Relaxed structures: TaNbN2

Films of TaNbN2 with (100) faces were cut to different thicknesses. Each has the bulk's composition, and bare surfaces. Indices refer to the conventional cell of the ordered crystal (Amm2). On the hexagonal axes of the simpler crystal in which Nb and Ta aren't told apart, (100) is of the type {11-20}. The in-plane lattice was held at the bulk's, and all atoms relaxed.

TaNbN2 (Amm2), relaxed in PBE (GPAW):
{"group": "Amm2", "cell": {"a": 2.951, "b": 5.777, "c": 10.232}, "sites": [["N", "4d", 0, 0.2492, 0.5833], ["N", "4e", 0.5, 0.2482, 0.8333], ["Nb", "2a", 0, 0, 0.4159], ["Nb", "2b", 0.5, 0, 0.167], ["Ta", "2a", 0, 0, 0.9175], ["Ta", "2b", 0.5, 0, 0.6664]]}

The (100) surface of TaNbN2 (Amm2), 4.4 Å film, relaxed in PBE (GPAW):
12
Lattice="5.7773 0 0 -2.8887 5.1158 0 0 0 15.9546" pbc="T T F"
N 1.432 1.802 6.634
N 4.345 1.802 6.634
Ta 0 3.263 6.596
Nb 2.889 3.323 6.569
Ta 0 0.847 7.977
Nb 2.889 0.9 7.977
N -1.444 4.283 7.977
N 1.444 4.283 7.977
N 1.432 1.802 9.321
N 4.345 1.802 9.321
Ta 0 3.263 9.359
Nb 2.889 3.323 9.385

The (100) surface of TaNbN2 (Amm2), 7.4 Å film, relaxed in PBE (GPAW):
20
Lattice="5.7773 0 0 -2.8887 5.1158 0 0 0 18.9092" pbc="T T F"
Ta 0 3.285 6.599
Nb 2.889 3.31 6.58
N 1.434 1.831 6.664
N 4.343 1.831 6.664
Nb 2.889 0.861 7.942
Ta 0 0.845 7.955
N -1.442 4.273 7.952
N 1.442 4.273 7.952
N 1.427 1.669 9.455
N 4.351 1.669 9.455
Ta 0 3.41 9.455
Nb 2.889 3.393 9.455
Ta 0 0.845 10.954
Nb 2.889 0.861 10.967
N -1.442 4.273 10.957
N 1.442 4.273 10.957
N 1.434 1.831 12.245
N 4.343 1.831 12.245
Ta 0 3.285 12.311
Nb 2.889 3.31 12.329

The (100) surface of TaNbN2 (Amm2), 10.3 Å film, relaxed in PBE (GPAW):
28
Lattice="5.7773 0 0 -2.8887 5.1158 0 0 0 21.8638" pbc="T T F"
Ta 0 3.285 6.604
Nb 2.889 3.319 6.58
N 1.434 1.832 6.657
N 4.343 1.832 6.657
Nb 2.889 0.859 7.933
Ta 0 0.851 7.964
N -1.446 4.275 7.961
N 1.446 4.275 7.961
N 1.431 1.689 9.466
N 4.346 1.689 9.466
Ta 0 3.411 9.455
Nb 2.889 3.398 9.454
Ta 0 0.828 10.932
Nb 2.889 0.849 10.932
N -1.44 4.255 10.932
N 1.44 4.255 10.932
N 1.431 1.689 12.398
N 4.346 1.689 12.398
Ta 0 3.411 12.409
Nb 2.889 3.398 12.41
Ta 0 0.851 13.9
Nb 2.889 0.859 13.93
N -1.446 4.275 13.902
N 1.446 4.275 13.902
N 1.434 1.832 15.206
N 4.343 1.832 15.206
Ta 0 3.285 15.26
Nb 2.889 3.319 15.284

The (100) surface of TaNbN2 (Amm2), 13.3 Å film, relaxed in PBE (GPAW):
36
Lattice="5.7773 0 0 -2.8887 5.1158 0 0 0 24.8184" pbc="T T F"
Ta 0 3.284 6.61
Nb 2.889 3.329 6.585
N 1.434 1.841 6.66
N 4.343 1.841 6.66
Nb 2.889 0.861 7.93
Ta 0 0.851 7.972
N -1.448 4.276 7.971
N 1.448 4.276 7.971
N 1.432 1.687 9.463
N 4.346 1.687 9.463
Ta 0 3.413 9.459
Nb 2.889 3.399 9.462
Ta 0 0.834 10.932
Nb 2.889 0.852 10.93
N -1.439 4.256 10.932
N 1.439 4.256 10.932
N 1.433 1.701 12.409
N 4.344 1.701 12.409
Ta 0 3.404 12.409
Nb 2.889 3.4 12.409
Ta 0 0.834 13.887
Nb 2.889 0.852 13.888
N -1.439 4.256 13.886
N 1.439 4.256 13.886
N 1.432 1.687 15.355
N 4.346 1.687 15.355
Ta 0 3.413 15.36
Nb 2.889 3.399 15.356
Ta 0 0.851 16.847
N -1.448 4.276 16.847
N 1.448 4.276 16.847
Nb 2.889 0.861 16.888
N 1.434 1.841 18.159
N 4.343 1.841 18.159
Ta 0 3.284 18.209
Nb 2.889 3.329 18.234
